Relaxed structures: Ir3InAl2

Films of Ir3InAl2 with (110) faces were cut to different thicknesses. Each has the bulk's composition, and bare surfaces. Indices refer to the conventional cell of the ordered crystal (P4/mmm). The in-plane lattice was held at the bulk's, and all atoms relaxed.

The (110) surface of Ir3InAl2 (P4/mmm), 4.2 Å film, relaxed in r2SCAN:
12
Lattice="9.7819 0 0 0 4.2253 0 0 0 15.1067" pbc="T T F"
In 4.891 0 6.276
Al 1.511 0 6.487
Al 8.271 0 6.487
Ir 0 2.113 6.526
Ir 3.002 2.113 6.567
Ir 6.78 2.113 6.567
Ir 3.002 0 8.54
Ir 6.78 0 8.54
Ir 0 0 8.58
Al 1.511 2.113 8.62
Al 8.271 2.113 8.62
In 4.891 2.113 8.831

The (110) surface of Ir3InAl2 (P4/mmm), 4.2 Å film, relaxed in PBEsol:
12
Lattice="9.7666 0 0 0 4.2132 0 0 0 15.1067" pbc="T T F"
In 4.883 0 6.277
Al 1.496 0 6.442
Al 8.27 0 6.442
Ir 0 2.107 6.537
Ir 2.994 2.107 6.605
Ir 6.772 2.107 6.605
Ir 2.994 0 8.502
Ir 6.772 0 8.502
Ir 0 0 8.57
Al 1.496 2.107 8.664
Al 8.27 2.107 8.664
In 4.883 2.107 8.83

The (110) surface of Ir3InAl2 (P4/mmm), 6.3 Å film, relaxed in r2SCAN:
18
Lattice="9.7819 0 0 0 4.2253 0 0 0 17.2134" pbc="T T F"
In 4.891 0 6.179
Al 1.526 0 6.449
Al 8.256 0 6.449
Ir 0 2.113 6.584
Ir 2.994 2.113 6.595
Ir 6.788 2.113 6.595
Ir 0 0 8.607
Ir 2.976 0 8.607
Ir 6.806 0 8.607
Al 1.517 2.113 8.607
In 4.891 2.113 8.607
Al 8.265 2.113 8.607
Ir 0 2.113 10.629
Ir 2.994 2.113 10.619
Ir 6.788 2.113 10.619
Al 1.526 0 10.764
Al 8.256 0 10.764
In 4.891 0 11.034

The (110) surface of Ir3InAl2 (P4/mmm), 6.3 Å film, relaxed in PBEsol:
18
Lattice="9.7666 0 0 0 4.2132 0 0 0 17.2134" pbc="T T F"
In 4.883 0 6.214
Al 1.525 0 6.438
Al 8.242 0 6.438
Ir 0 2.107 6.585
Ir 2.99 2.107 6.609
Ir 6.777 2.107 6.609
Ir 0 0 8.607
Ir 2.972 0 8.607
Ir 6.795 0 8.607
Al 1.509 2.107 8.607
In 4.883 2.107 8.607
Al 8.257 2.107 8.607
Ir 0 2.107 10.629
Ir 2.99 2.107 10.604
Ir 6.777 2.107 10.604
Al 1.525 0 10.776
Al 8.242 0 10.776
In 4.883 0 11

The (110) surface of Ir3InAl2 (P4/mmm), 8.4 Å film, relaxed in r2SCAN:
24
Lattice="9.7819 0 0 0 4.2253 0 0 0 19.3201" pbc="T T F"
In 4.891 0 6.124
Al 1.52 0 6.442
Al 8.261 0 6.442
Ir 0 2.113 6.592
Ir 2.98 2.113 6.573
Ir 6.802 2.113 6.573
In 4.891 2.113 8.537
Ir 0 0 8.646
Ir 2.977 0 8.647
Ir 6.805 0 8.647
Al 1.53 2.113 8.599
Al 8.251 2.113 8.599
Al 1.53 0 10.721
Al 8.251 0 10.721
Ir 0 2.113 10.674
Ir 2.977 2.113 10.674
Ir 6.805 2.113 10.674
In 4.891 0 10.783
Ir 0 0 12.728
Ir 2.98 0 12.747
Ir 6.802 0 12.747
Al 1.52 2.113 12.878
Al 8.261 2.113 12.878
In 4.891 2.113 13.196

The (110) surface of Ir3InAl2 (P4/mmm), 8.4 Å film, relaxed in PBEsol:
24
Lattice="9.7666 0 0 0 4.2132 0 0 0 19.3201" pbc="T T F"
In 4.883 0 6.161
Al 1.52 0 6.431
Al 8.247 0 6.431
Ir 0 2.107 6.599
Ir 2.977 2.107 6.588
Ir 6.789 2.107 6.588
In 4.883 2.107 8.548
Ir 0 0 8.644
Ir 2.98 0 8.646
Ir 6.787 0 8.646
Al 1.528 2.107 8.608
Al 8.239 2.107 8.608
Al 1.528 0 10.712
Al 8.239 0 10.712
Ir 0 2.107 10.676
Ir 2.98 2.107 10.674
Ir 6.787 2.107 10.674
In 4.883 0 10.772
Ir 0 0 12.721
Ir 2.977 0 12.732
Ir 6.789 0 12.732
Al 1.52 2.107 12.889
Al 8.247 2.107 12.889
In 4.883 2.107 13.159

The (110) surface of Ir3InAl2 (P4/mmm), 10.5 Å film, relaxed in r2SCAN:
30
Lattice="9.7819 0 0 0 4.2253 0 0 0 21.4267" pbc="T T F"
In 4.891 0 6.092
Al 1.51 0 6.429
Al 8.272 0 6.429
Ir 0 2.113 6.598
Ir 2.967 2.113 6.558
Ir 6.815 2.113 6.558
In 4.891 2.113 8.5
Ir 2.984 0 8.637
Ir 6.798 0 8.637
Al 1.535 2.113 8.603
Al 8.247 2.113 8.603
Ir 0 0 8.662
Al 1.546 0 10.713
In 4.891 0 10.713
Al 8.236 0 10.713
Ir 0 2.113 10.713
Ir 2.996 2.113 10.713
Ir 6.786 2.113 10.713
Ir 0 0 12.765
Ir 2.984 0 12.789
Ir 6.798 0 12.789
Al 1.535 2.113 12.824
Al 8.247 2.113 12.824
In 4.891 2.113 12.927
Ir 0 2.113 14.828
Ir 2.967 2.113 14.869
Ir 6.815 2.113 14.869
Al 1.51 0 14.998
Al 8.272 0 14.998
In 4.891 0 15.335

The (110) surface of Ir3InAl2 (P4/mmm), 10.5 Å film, relaxed in PBEsol:
30
Lattice="9.7666 0 0 0 4.2132 0 0 0 21.4267" pbc="T T F"
In 4.883 0 6.134
Al 1.511 0 6.422
Al 8.256 0 6.422
Ir 0 2.107 6.61
Ir 2.965 2.107 6.577
Ir 6.801 2.107 6.577
In 4.883 2.107 8.513
Ir 2.987 0 8.639
Ir 6.78 0 8.639
Al 1.534 2.107 8.614
Al 8.233 2.107 8.614
Ir 0 0 8.665
Al 1.546 0 10.713
In 4.883 0 10.713
Al 8.22 0 10.713
Ir 0 2.107 10.713
Ir 3.003 2.107 10.713
Ir 6.763 2.107 10.713
Ir 0 0 12.762
Ir 2.987 0 12.788
Ir 6.78 0 12.788
Al 1.534 2.107 12.813
Al 8.233 2.107 12.813
In 4.883 2.107 12.913
Ir 0 2.107 14.817
Ir 2.965 2.107 14.85
Ir 6.801 2.107 14.85
Al 1.511 0 15.005
Al 8.256 0 15.005
In 4.883 0 15.293
